Relaxed structures: EuHg

One point defect at a time was put into EuHg: Eu vacancy; Hg-on-Eu antisite; Hg vacancy. The perfect cell has 32 atoms. Its lattice was held, and the atoms relaxed.

A neutral Eu vacancy in EuHg (Pm-3m), 32-atom cell, spin-polarized, relaxed in PBEsol:
{"group": "Fm-3m", "cell": {"a": 15.186}, "sites": [["Eu", "4b", 0, 0, 0.5], ["Eu", "8c", 0.25, 0.25, 0.25], ["Eu", "24d", 0, 0.25, 0.25], ["Eu", "24e", 0, 0, 0.2442], ["Hg", "32f", 0.1239, 0.1239, 0.3761], ["Hg", "32f", 0.1262, 0.1262, 0.1262]]}

A neutral Eu vacancy in EuHg (Pm-3m), 32-atom cell, spin-polarized, relaxed in r2SCAN:
{"group": "Fm-3m", "cell": {"a": 15.458}, "sites": [["Eu", "4b", 0, 0, 0.5], ["Eu", "8c", 0.25, 0.25, 0.25], ["Eu", "24d", 0, 0.25, 0.25], ["Eu", "24e", 0, 0, 0.243], ["Hg", "32f", 0.1237, 0.1237, 0.3763], ["Hg", "32f", 0.1272, 0.1272, 0.1272]]}

A neutral Hg-on-Eu antisite in EuHg (Pm-3m), 32-atom cell, spin-polarized, relaxed in PBEsol:
{"group": "Fm-3m", "cell": {"a": 15.186}, "sites": [["Eu", "4b", 0, 0, 0.5], ["Eu", "8c", 0.25, 0.25, 0.25], ["Eu", "24d", 0, 0.25, 0.25], ["Eu", "24e", 0, 0, 0.2427], ["Hg", "4a", 0, 0, 0], ["Hg", "32f", 0.1234, 0.1234, 0.3766], ["Hg", "32f", 0.1262, 0.1262, 0.1262]]}

A neutral Hg-on-Eu antisite in EuHg (Pm-3m), 32-atom cell, spin-polarized, relaxed in r2SCAN:
{"group": "Fm-3m", "cell": {"a": 15.458}, "sites": [["Eu", "4b", 0, 0, 0.5], ["Eu", "8c", 0.25, 0.25, 0.25], ["Eu", "24d", 0, 0.25, 0.25], ["Eu", "24e", 0, 0, 0.2416], ["Hg", "4a", 0, 0, 0], ["Hg", "32f", 0.1232, 0.1232, 0.3768], ["Hg", "32f", 0.1271, 0.1271, 0.1271]]}

A neutral Hg vacancy in EuHg (Pm-3m), 32-atom cell, spin-polarized, relaxed in PBEsol:
{"group": "Fm-3m", "cell": {"a": 15.186}, "sites": [["Eu", "32f", 0.1251, 0.1251, 0.1251], ["Eu", "32f", 0.1251, 0.1251, 0.3749], ["Hg", "4a", 0, 0, 0], ["Hg", "8c", 0.25, 0.25, 0.25], ["Hg", "24d", 0, 0.25, 0.25], ["Hg", "24e", 0, 0, 0.2503]]}

A neutral Hg vacancy in EuHg (Pm-3m), 32-atom cell, spin-polarized, relaxed in r2SCAN:
{"group": "Fm-3m", "cell": {"a": 15.458}, "sites": [["Eu", "32f", 0.1249, 0.1249, 0.1249], ["Eu", "32f", 0.1255, 0.1255, 0.3745], ["Hg", "4a", 0, 0, 0], ["Hg", "8c", 0.25, 0.25, 0.25], ["Hg", "24d", 0, 0.25, 0.25], ["Hg", "24e", 0, 0, 0.2512]]}
